Relaxed structures: BaLaPd2P2

In BaLaPd2P2, every La atom was replaced by Sr, Y or Lu. Each began in the structure of BaLaPd2P2, and the atoms and the lattice relaxed within its symmetry.

BaLaPd2P2 (P-3m1), relaxed in vdW-DF3-opt2 (Quantum ESPRESSO):
{"group": "P-3m1", "cell": {"a": 4.24, "c": 8.66}, "sites": [["Ba", "1a", 0, 0, 0], ["La", "1b", 0, 0, 0.5], ["P", "2d", "1/3", "2/3", 0.7266], ["Pd", "2d", "1/3", "2/3", 0.2645]]}

BaLaPd2P2 (P-3m1), relaxed in LDA (GPAW):
{"group": "P-3m1", "cell": {"a": 4.167, "c": 8.605}, "sites": [["Ba", "1a", 0, 0, 0], ["La", "1b", 0, 0, 0.5], ["P", "2d", "1/3", "2/3", 0.7259], ["Pd", "2d", "1/3", "2/3", 0.2648]]}

BaLaPd2P2 (P-3m1), relaxed in revTPSS (VASP):
{"group": "P-3m1", "cell": {"a": 4.232, "c": 8.626}, "sites": [["Ba", "1a", 0, 0, 0], ["La", "1b", 0, 0, 0.5], ["P", "2d", "1/3", "2/3", 0.7265], ["Pd", "2d", "1/3", "2/3", 0.2659]]}

BaLaPd2P2 (P-3m1), relaxed in HSE06 (our DFT code):
{"group": "P-3m1", "cell": {"a": 4.242, "c": 8.698}, "sites": [["Ba", "1a", 0, 0, 0], ["La", "1b", 0, 0, 0.5], ["P", "2d", "1/3", "2/3", 0.7266], ["Pd", "2d", "1/3", "2/3", 0.2656]]}

BaSrPd2P2 (P-3m1), relaxed in LDA (GPAW):
{"group": "P-3m1", "cell": {"a": 4.098, "c": 9.065}, "sites": [["Ba", "1a", 0, 0, 0], ["P", "2d", "1/3", "2/3", 0.7398], ["Pd", "2d", "1/3", "2/3", 0.2613], ["Sr", "1b", 0, 0, 0.5]]}

BaSrPd2P2 (P-3m1), relaxed in revTPSS (VASP):
{"group": "P-3m1", "cell": {"a": 4.164, "c": 9.138}, "sites": [["Ba", "1a", 0, 0, 0], ["P", "2d", "1/3", "2/3", 0.7402], ["Pd", "2d", "1/3", "2/3", 0.2599], ["Sr", "1b", 0, 0, 0.5]]}

BaYPd2P2 (P-3m1), relaxed in PBEsol (our DFT code):
{"group": "P-3m1", "cell": {"a": 4.142, "c": 8.401}, "sites": [["Ba", "1a", 0, 0, 0], ["P", "2d", "1/3", "2/3", 0.716], ["Pd", "2d", "1/3", "2/3", 0.2777], ["Y", "1b", 0, 0, 0.5]]}

BaYPd2P2 (P-3m1), relaxed in vdW-DF3-opt2 (Quantum ESPRESSO):
{"group": "P-3m1", "cell": {"a": 4.184, "c": 8.411}, "sites": [["Ba", "1a", 0, 0, 0], ["P", "2d", "1/3", "2/3", 0.7166], ["Pd", "2d", "1/3", "2/3", 0.2782], ["Y", "1b", 0, 0, 0.5]]}

BaYPd2P2 (P-3m1), relaxed in LDA (GPAW):
{"group": "P-3m1", "cell": {"a": 4.113, "c": 8.343}, "sites": [["Ba", "1a", 0, 0, 0], ["P", "2d", "1/3", "2/3", 0.715], ["Pd", "2d", "1/3", "2/3", 0.279], ["Y", "1b", 0, 0, 0.5]]}

BaYPd2P2 (P-3m1), relaxed in revTPSS (VASP):
{"group": "P-3m1", "cell": {"a": 4.177, "c": 8.379}, "sites": [["Ba", "1a", 0, 0, 0], ["P", "2d", "1/3", "2/3", 0.7161], ["Pd", "2d", "1/3", "2/3", 0.2792], ["Y", "1b", 0, 0, 0.5]]}

BaYPd2P2 (P-3m1), relaxed in HSE06 (our DFT code):
{"group": "P-3m1", "cell": {"a": 4.183, "c": 8.451}, "sites": [["Ba", "1a", 0, 0, 0], ["P", "2d", "1/3", "2/3", 0.7174], ["Pd", "2d", "1/3", "2/3", 0.2798], ["Y", "1b", 0, 0, 0.5]]}

BaLuPd2P2 (P-3m1), relaxed in PBEsol (our DFT code):
{"group": "P-3m1", "cell": {"a": 4.129, "c": 8.277}, "sites": [["Ba", "1a", 0, 0, 0], ["Lu", "1b", 0, 0, 0.5], ["P", "2d", "1/3", "2/3", 0.7128], ["Pd", "2d", "1/3", "2/3", 0.2853]]}

BaLuPd2P2 (P-3m1), relaxed in LDA (GPAW):
{"group": "P-3m1", "cell": {"a": 4.103, "c": 8.21}, "sites": [["Ba", "1a", 0, 0, 0], ["Lu", "1b", 0, 0, 0.5], ["P", "2d", "1/3", "2/3", 0.7119], ["Pd", "2d", "1/3", "2/3", 0.2871]]}

BaLuPd2P2 (P-3m1), relaxed in revTPSS (VASP):
{"group": "P-3m1", "cell": {"a": 4.128, "c": 8.069}, "sites": [["Ba", "1a", 0, 0, 0], ["Lu", "1b", 0, 0, 0.5], ["P", "2d", "1/3", "2/3", 0.7133], ["Pd", "2d", "1/3", "2/3", 0.2874]]}

BaLuPd2P2 (P-3m1), relaxed in HSE06 (our DFT code):
{"group": "P-3m1", "cell": {"a": 4.172, "c": 8.353}, "sites": [["Ba", "1a", 0, 0, 0], ["Lu", "1b", 0, 0, 0.5], ["P", "2d", "1/3", "2/3", 0.7155], ["Pd", "2d", "1/3", "2/3", 0.2863]]}

BaLuPd2P2 (P-3m1), held on the lattice of BaLaPd2P2, relaxed in r2SCAN (our DFT code):
{"group": "P-3m1", "cell": {"a": 4.247, "c": 8.749}, "sites": [["Ba", "1a", 0, 0, 0], ["Lu", "1b", 0, 0, 0.5], ["P", "2d", "1/3", "2/3", 0.712], ["Pd", "2d", "1/3", "2/3", 0.2907]]}

BaLuPd2P2 (P-3m1), held on the lattice of BaLaPd2P2, relaxed in PBEsol (our DFT code):
{"group": "P-3m1", "cell": {"a": 4.194, "c": 8.646}, "sites": [["Ba", "1a", 0, 0, 0], ["Lu", "1b", 0, 0, 0.5], ["P", "2d", "1/3", "2/3", 0.7121], ["Pd", "2d", "1/3", "2/3", 0.2891]]}

BaLuPd2P2 (P-3m1), held on the lattice of BaLaPd2P2, relaxed in LDA (GPAW):
{"group": "P-3m1", "cell": {"a": 4.167, "c": 8.605}, "sites": [["Ba", "1a", 0, 0, 0], ["Lu", "1b", 0, 0, 0.5], ["P", "2d", "1/3", "2/3", 0.7113], ["Pd", "2d", "1/3", "2/3", 0.2908]]}

BaLuPd2P2 (P-3m1), held on the lattice of BaLaPd2P2, relaxed in revTPSS (VASP):
{"group": "P-3m1", "cell": {"a": 4.232, "c": 8.625}, "sites": [["Ba", "1a", 0, 0, 0], ["Lu", "1b", 0, 0, 0.5], ["P", "2d", "1/3", "2/3", 0.7118], ["Pd", "2d", "1/3", "2/3", 0.293]]}

BaLuPd2P2 (P-3m1), held on the lattice of BaLaPd2P2, relaxed in HSE06 (our DFT code):
{"group": "P-3m1", "cell": {"a": 4.241, "c": 8.699}, "sites": [["Ba", "1a", 0, 0, 0], ["Lu", "1b", 0, 0, 0.5], ["P", "2d", "1/3", "2/3", 0.7143], ["Pd", "2d", "1/3", "2/3", 0.2898]]}
